Crystal record: DyFe3Ge2 (P6/mmm)

The starting structure is that of ErRh3Si2 (Imma), with Er replaced by Dy, Rh replaced by Fe, and Si replaced by Ge.

VASP relaxed the atoms and the lattice in PBE, with PBE PAW potentials (Fe_pv, Ge_d, Dy_3), a 520 eV cutoff, Gaussian smearing of 0.1 eV and 5×4×3 k-points along the computed cell's own vectors. The spins are collinear and spin–orbit coupling is left out, so no moment has an orbital part. An atom's moment is the part within a sphere round it, so the atoms' moments needn't add up to the cell's. In a test, such moments on V to Ni lay typically 0.2 to 0.4 μB from measured ordered moments. In a test, a search of spin orders like the one below ended with antiparallel spins for three in four known antiferromagnets, and with parallel ones for seven in eight ferromagnets.

Computing times, on virtual CPUs of a shared Intel Xeon server
Method | k-points | Work | Runs | Total CPU time
PBE (VASP) | 5×4×3 | 1 cell of 24 atoms, relaxed | 9 | 10 h
A total includes any relaxation, mostly from another method's geometry, and further runs for band edges, spin states, other properties or references, whose cells and meshes can differ.

The 4f electrons of Dy are frozen in the core, as in Dy³⁺, so no computed moment includes theirs. By Hund's rules the free ion has 10 μB, from spin and orbit together, and a crystal's field can lower that. The PBE formation energy is against the pure elements, each relaxed by the same method, and has no fitted corrections. In a test on known compounds, such values lay typically 0.05 eV per atom from measured enthalpies, and over 0.18 in one case of ten. It doesn't show whether the crystal is stable against other compounds.

The crystal is hexagonal (P6/mmm). Its 24-atom cell in extended XYZ format, in Å:
24
Lattice="0 0 -5.2223 7.7302 0 0 0 -9.0452 0" pbc="T T T"
Fe 1.933 0 -2.611
Fe 1.933 -4.523 0
Fe 1.933 -6.784 -3.917
Fe 5.798 -6.784 -3.917
Fe 5.798 0 0
Fe 1.933 0 0
Fe 5.798 -4.523 0
Fe 5.798 0 -2.611
Fe 5.798 -2.261 -1.306
Fe 1.933 -2.261 -1.306
Fe 1.933 -4.523 -2.611
Fe 5.798 -4.523 -2.611
Ge 3.865 -8.291 -3.917
Ge 3.865 -5.276 -3.917
Ge 0 -5.276 -3.917
Ge 0 -8.291 -3.917
Ge 0 -3.769 -1.306
Ge 0 -0.754 -1.306
Ge 3.865 -0.754 -1.306
Ge 3.865 -3.769 -1.306
Dy 3.865 -6.784 -1.306
Dy 0 -6.784 -1.306
Dy 0 -2.261 -3.917
Dy 3.865 -2.261 -3.917

Spin moments in μB, without the 4f electrons of Dy, in the same order of atoms:
PBE: 1.89 1.89 1.90 −1.90 −1.89 1.89 −1.89 −1.89 −1.90 1.90 1.89 −1.89 0.00 0.00 0.00 0.00 0.00 0.00 0.00 0.00 0.00 0.00 0.00 0.00

Net spin moment of the 24-atom cell, without the 4f electrons of Dy: PBE gives 0.00 μB
Formation energy: PBE gives −0.356 eV/atom
Volume: PBE gives 15.21 Å³ per atom

In PBE the state given has antiparallel spins that cancel, and no gap or one of under 0.1 eV. Its spins started with sizes of 3 μB on Fe. The cell was doubled to hold this order. The crystal was first relaxed from a start with parallel spins, and two other patterns of signs were then tried at that geometry. The lower lay 42 meV per atom of Fe below the first state, so it was relaxed in its turn and is the one given. The first had parallel spins, with a net moment of 17.58 μB for this cell. An order that wasn't tried may lie lower. The relaxation kept the symmetry of the atoms and their starting spins. Any distortions of under 0.02 Å were then averaged out. The crystal started in the space group Imma and ended in P6/mmm. That change may belong to this one state at 0 K, and need not be seen in a sample.